Relaxed structures: Lu2Zn17

Biaxial strain was applied to Lu2Zn17 in the (0001) plane. Positive strain is tensile. The atoms and the rest of the lattice relaxed, so that the only stress is the imposed one.

Lu2Zn17 (R-3m), +0.8% biaxial strain in the (0001) plane, relaxed in PBEsol:
{"group": "R-3m", "cell": {"a": 8.82, "c": 12.773}, "sites": [["Lu", "6c", 0, 0, 0.336], ["Zn", "6c", 0, 0, 0.1008], ["Zn", "9d", 0, 0.5, 0.5], ["Zn", "18f", 0, 0.2985, 0], ["Zn", "18h", 0.0094, 0.5047, 0.1521]]}

Lu2Zn17 (R-3m), +1.6% biaxial strain in the (0001) plane, relaxed in PBEsol:
{"group": "R-3m", "cell": {"a": 8.89, "c": 12.721}, "sites": [["Lu", "6c", 0, 0, 0.3368], ["Zn", "6c", 0, 0, 0.1012], ["Zn", "9d", 0, 0.5, 0.5], ["Zn", "18f", 0, 0.2981, 0], ["Zn", "18h", 0.0095, 0.5047, 0.152]]}

Lu2Zn17 (R-3m), +2.4% biaxial strain in the (0001) plane, relaxed in PBEsol:
{"group": "R-3m", "cell": {"a": 8.96, "c": 12.672}, "sites": [["Lu", "6c", 0, 0, 0.3376], ["Zn", "6c", 0, 0, 0.1015], ["Zn", "9d", 0, 0.5, 0.5], ["Zn", "18f", 0, 0.2977, 0], ["Zn", "18h", 0.0096, 0.5048, 0.152]]}

Lu2Zn17 (R-3m), +2.4% biaxial strain in the (0001) plane, other dimensions held, relaxed in PBEsol:
{"group": "R-3m", "cell": {"a": 8.96, "c": 12.828}, "sites": [["Lu", "6c", 0, 0, 0.3364], ["Zn", "6c", 0, 0, 0.1011], ["Zn", "9d", 0, 0.5, 0.5], ["Zn", "18f", 0, 0.2979, 0], ["Zn", "18h", 0.0096, 0.5048, 0.1521]]}
